Ca2Hf2GeCl5 (Immm)

Ca2Hf2GeCl5 was modelled from Sr2Hf2SiCl5 (C2/m; itself made from La4SiI5 by substitution) by replacing Sr by Ca, then replacing Si by Ge.

Method
We optimised the atoms and lattice with plane-wave PBEsol in VASP, keeping the symmetry. For comparison we relaxed it with the machine-learned potential PET-OMat-S.

Computing times, on virtual CPUs of a shared server
Method | k-points | One run
PBEsol (VASP) | 8×8×8 | 2.4 min on 8 CPUs
PET-OMat-S | n/a | under 1 s on 1 CPU
One run is the wall time to compute the 10-atom cell from scratch, at fixed geometry with those k-points, plus any analysis of its bands, orbitals and charges, which differs between methods.

A machine-learned potential finds that this structure, once disturbed, distorts and gains at least 27 meV per atom. The density of states is a broadened average over interpolated bands, and can be 20% or more from the value at the Fermi level itself. In a related crystal, the density of states at E_F still moved on a denser k-mesh.

Structure
The crystal is orthorhombic (Immm). Its primitive cell in extended XYZ format, in Å:
10
Lattice="0 -3.8945 0 -0.0001 0 7.3201 -7.8601 1.9473 -3.6602" pbc="T T T"
Ge 0 0 0
Cl -2.562 -1.947 5.346
Cl -5.298 0 -1.686
Cl -2.562 -1.947 1.974
Cl -5.298 0 1.686
Cl 0 0 3.66
Ca -5.081 -1.947 3.66
Ca -2.779 0 0
Hf 0 -1.947 5.69
Hf 0 -1.947 1.63

Properties
Property | PBEsol | PET-OMat-S
Formation energy (eV/atom) | −1.556 | −1.607
Volume per atom (Å³) | 22.41 | 23.93
Density of states at E_F (states/eV per atom) | 0.26 | n/a

It has no band gap in PBEsol, and the states at the Fermi level are mainly Hf d.

Stability
At 0 K, PET-OMat-S finds it unstable, with imaginary vibration at the zone centre (down to 49i cm⁻¹).